ZnSiCO (R3m)

ZnSiCO was modelled from ZnGeCO (R3m; itself made from GaP by substitution) by replacing Ge by Si.

How was it computed?
GPAW relaxed the cell in PBEsol, with GPAW's PBE PAW data sets, plane waves to 800 eV, Gaussian smearing of 0.1 eV. That geometry also served for PBE (VASP). A copy was also relaxed with the machine-learned potential SevenNet-0.

Computing times, on virtual CPUs of a shared server
Method | k-points | One run
PBEsol (GPAW) | 14×14×14 | 3.4 min on 8 CPUs
PBE (VASP) | 14×14×14 | not given
SevenNet-0 | n/a | under 1 s on 1 CPU
One run is the wall time to compute the 4-atom cell from scratch, at fixed geometry with those k-points, plus any analysis of its bands, orbitals and charges, which differs between methods.

The formation energy's elemental references include diamond-cubic C.

What does the calculation predict?
Band gap (eV): PBE gives 2.00
Formation energy (eV/atom): PBEsol gives −0.925, SevenNet-0 gives −0.900
Volume per atom (Å³): PBEsol gives 10.87, SevenNet-0 gives 11.34
Bulk modulus (GPa): SevenNet-0 gives 179

What is known of its stability?
At 0 K, SevenNet-0 finds no imaginary vibration in a supercell of 16 atoms.

Where are the atoms?
{"space_group": "R3m (No. 160, hexagonal axes)", "abc_angstrom": [3.115, 3.115, 15.523], "angles": [90, 90, 120], "sites": [["C", "3a", 0, 0, 0.8664], ["O", "3a", 0, 0, 0.3884], ["Zn", "3a", 0, 0, 0.9944], ["Si", "3a", 0, 0, 0.5008]]}

Zn has 1 C at 1.99 and 3 O at 2.03 Å; Si has 3 C at 1.87 and 1 O at 1.74 Å.